Relaxed structures: Ti3CN2

In Ti3CN2, every Ti atom was replaced by Zr or Hf. Each began in the structure of Ti3CN2, and the atoms and the lattice relaxed within its symmetry.

Zr3CN2 (P-3m1), relaxed in LDA (VASP):
{"group": "P-3m1", "cell": {"a": 3.236, "c": 7.907}, "sites": [["C", "1b", 0, 0, 0.5], ["N", "2d", "1/3", "2/3", 0.8384], ["Zr", "1a", 0, 0, 0], ["Zr", "2d", "1/3", "2/3", 0.334]]}

Zr3CN2 (P-3m1), held on the lattice of Ti3CN2, relaxed in r2SCAN (our DFT code):
{"group": "P-3m1", "cell": {"a": 3.015, "c": 7.388}, "sites": [["C", "1b", 0, 0, 0.5], ["N", "2d", "1/3", "2/3", 0.8373], ["Zr", "1a", 0, 0, 0], ["Zr", "2d", "1/3", "2/3", 0.3329]]}

Zr3CN2 (P-3m1), held on the lattice of Ti3CN2, relaxed in PBEsol (our DFT code):
{"group": "P-3m1", "cell": {"a": 2.994, "c": 7.334}, "sites": [["C", "1b", 0, 0, 0.5], ["N", "2d", "1/3", "2/3", 0.8367], ["Zr", "1a", 0, 0, 0], ["Zr", "2d", "1/3", "2/3", 0.3323]]}

Zr3CN2 (P-3m1), held on the lattice of Ti3CN2, relaxed in LDA (VASP):
{"group": "P-3m1", "cell": {"a": 2.977, "c": 7.292}, "sites": [["C", "1b", 0, 0, 0.5], ["N", "2d", "1/3", "2/3", 0.8366], ["Zr", "1a", 0, 0, 0], ["Zr", "2d", "1/3", "2/3", 0.3321]]}
